Relaxed structures: BN

In BN, every B atom was replaced by Al or Ga. Each began in the structure of BN, and the atoms and the lattice relaxed within its symmetry.

AlN (P63/mmc), unstable to distortion according to a learned potential, relaxed in rev-vdW-DF2 (VASP):
{"group": "P6_3/mmc", "cell": {"a": 3.125, "c": 7.313}, "sites": [["Al", "2b", 0, 0, 0.25], ["N", "2d", "1/3", "2/3", 0.75]]}

GaN (P63/mmc), unstable to distortion according to a learned potential, relaxed in rev-vdW-DF2 (VASP):
{"group": "P6_3/mmc", "cell": {"a": 3.203, "c": 7.12}, "sites": [["Ga", "2b", 0, 0, 0.25], ["N", "2d", "1/3", "2/3", 0.75]]}
